Tetragonal BaPbIrO4 from first principles

BaPbIrO4 was modelled from BaSrIrO4 (I4mm; itself made from Sr2IrO4 by substitution) by replacing Sr by Pb.

The geometry is from PBEsol (VASP, 520 eV cutoff) under symmetry constraints. Values from the machine-learned potential MACE-MPA-0 follow a separate relaxation.

Computing times, on virtual CPUs of a shared server
Method | k-points | One run
PBEsol (VASP) | 10×10×10 | 2.1 min on 2 CPUs
r2SCAN (VASP) | 10×10×10 | 3.9 min on 2 CPUs
MACE-MPA-0 | n/a | under 1 s on 1 CPU
One run is the wall time to compute the 7-atom cell from scratch, at fixed geometry with those k-points, plus any analysis of its bands, orbitals and charges, which differs between methods.

A machine-learned potential finds that this structure, once disturbed, distorts and gains at least 47 meV per atom. The density of states is a broadened average over interpolated bands, and can be 20% or more from the value at the Fermi level itself.

Property | PBEsol | MACE-MPA-0
Formation energy (eV/atom) | −1.461 | −1.496
Volume per atom (Å³) | 14.46 | 15.35
Density of states at E_F (states/eV per atom) | 0.46 | n/a

It has no band gap in PBEsol, and the states at the Fermi level are mainly Ir d and O p.

At 0 K, MACE-MPA-0 finds a vibration that is very soft or unstable.

data_BaPbIrO4
_symmetry_space_group_name_H-M 'I4mm'
_symmetry_Int_Tables_number 107
_cell_length_a 3.951
_cell_length_b 3.951
_cell_length_c 12.973
_cell_angle_alpha 90
_cell_angle_beta 90
_cell_angle_gamma 90
loop_
_atom_site_label
_atom_site_fract_x
_atom_site_fract_y
_atom_site_fract_z
O1 0 0.5 0.4882
O2 0 0 0.1642
O3 0 0 0.8483
Pb1 0 0 0.3554
Ba1 0 0 0.6517
Ir1 0 0 0.004